Orthorhombic MnCr2TeO8 from first principles

The starting structure is a calculated one from the Alexandria database (agm004900910).

How was it computed?
The geometry is from r2SCAN (our DFT code, 500 eV cutoff) under symmetry constraints. Values from PBEsol (our DFT code) follow a separate relaxation.

Computing times, on virtual CPUs of a shared AMD EPYC server
Method | k-points | One run
r2SCAN (our DFT code) | 7×7×5 | 98 s on 1 CPU
r2SCAN (VASP) | 7×7×5 | not given
PBEsol (our DFT code) | 7×7×5 | 71 s on 1 CPU
r2SCAN+rVV10 (our DFT code) | 7×7×5 | 53 s on 1 CPU
MS0 (VASP) | 7×7×5 | not given
HSE06 (our DFT code) | 7×7×5 | 39 s on 8 CPUs
PBEsol+DMFT (w2dynamics) | 8×8×6 | not given
One run is the wall time to compute the 12-atom cell from scratch, at fixed geometry with those k-points, plus any analysis of its bands, orbitals and charges, which differs between methods. DMFT's k-points and times are for primitive cells, which can have fewer atoms, and one run covers its bands and all the iterations of its loop.

r2SCAN tends to overstate a metal's moments. r2SCAN often misses the gap of magnetic compounds like this one. The formation energy's elemental references include antiferromagnetic fcc Mn. Bulk MnCr2TeO8 was computed with parallel spins. At its relaxed geometry under PBEsol, the lower of two antiparallel starts ends about 35 meV per magnetic atom lower, so the moment, gap and stability given are not the ground state's. That test may not hold for r2SCAN, which finds much larger moments.

What does the calculation predict?
Formation energy (eV/atom): r2SCAN gives −1.873, PBEsol gives −1.628
Spin moment per atom (μB): r2SCAN gives 0.75, PBEsol gives 0.62
Volume per atom (Å³): r2SCAN gives 10.15, PBEsol gives 10.05
Bulk modulus (GPa): PBEsol gives 201

It has no band gap in r2SCAN, and the states at the Fermi level are mainly O p and Cr d. Local-orbital PBEsol in the program CP2K has no result, as it didn't converge within the allowed steps. HLE17 in the program VASP has no result, as it failed a test of convergence. Dynamical mean-field theory (PBEsol+DMFT in w2dynamics; U = 5.7 eV and J = 0.7 eV on Cr d; U = 6.8 eV and J = 0.76 eV on Mn d; a static U of 8 eV on O p and 2 eV on Te p) describes the paramagnet at 600 K. Such results depend on U and J, and a gap is typically 0.6 eV off. The paramagnet is an insulator, whose states are 72% Cr and Mn d just below the gap and 54% just above. It has a gap of about 1.6 eV and unscreened d moments of up to 3.0 μB.

What is known of its stability?
At 0 K, PBEsol finds no imaginary vibration at the zone centre.

Where are the atoms?
{"space_group": "Cmmm (No. 65)", "abc_angstrom": [6.299, 6.452, 5.993], "angles": [90, 90, 90], "sites": [["O", "4g", 0.3, 0, 0], ["O", "4h", 0.3021, 0, 0.5], ["O", "8n", 0, 0.192, 0.2513], ["Cr", "4l", 0, 0.5, 0.2417], ["Mn", "2a", 0, 0, 0], ["Te", "2d", 0, 0, 0.5]]}